Computed properties of Ca6TaO8 (Fm-3m)

The starting structure is a calculated one from the Alexandria database (agm006047075).

The geometry is from r2SCAN (our DFT code, 500 eV cutoff) under symmetry constraints. Values from PBEsol (our DFT code), the machine-learned potential MACE-MPA-0 and the hybrid HSE06 (our DFT code) follow a separate relaxation.

Computing times, on virtual CPUs of a shared AMD EPYC server
Method | k-points | One run
r2SCAN (our DFT code) | 6×6×6 | 44 s on 1 CPU
r2SCAN (VASP) | 6×6×6 | not given
PBEsol (our DFT code) | 6×6×6 | 34 s on 1 CPU
r2SCAN (our DFT code, second run) | 6×6×6 | 22 s on 1 CPU
HSE06 (our DFT code) | 6×6×6 | 2.1 min on 8 CPUs
MACE-MPA-0 | n/a | under 1 s on 1 CPU
One run is the wall time to compute the 15-atom cell from scratch, at fixed geometry with those k-points, plus any analysis of its bands, orbitals and charges, which differs between methods.

HSE06 tends to make a metal's bands too wide and its moments too large, so a GGA is often nearer to measurement. The density of states is a broadened average over interpolated bands, and can be 20% or more from the value at the Fermi level itself.

The crystal is cubic (Fm-3m). Its primitive cell in POSCAR format:
Ca6TaO8
1.0
0 4.7413 4.7413
4.7413 0 4.7413
4.7413 4.7413 0
O Ca Ta
8 6 1
Direct
0.25 0.25 0.25
0.75 0.75 0.75
0.7838 0.2162 0.2162
0.2162 0.7838 0.7838
0.2162 0.7838 0.2162
0.7838 0.2162 0.7838
0.2162 0.2162 0.7838
0.7838 0.7838 0.2162
0.5 0 0
0.5 0 0.5
0 0.5 0.5
0 0.5 0
0.5 0.5 0
0 0 0.5
0 0 0

Method | Formation energy (eV/atom) | Bulk modulus (GPa) | Density of states within 0.4 eV of E_F (states/eV per atom) | Shear modulus (GPa)
r2SCAN | −3.148 | n/a | 0.31 | n/a
PBEsol | −2.988 | 109 | 0.29 | 72
MACE-MPA-0 | −3.071 | 84 | n/a | 62
HSE06 | −2.933 | 108 | 0.28 | 71

At 0 K, PBEsol finds no imaginary vibration at the zone centre.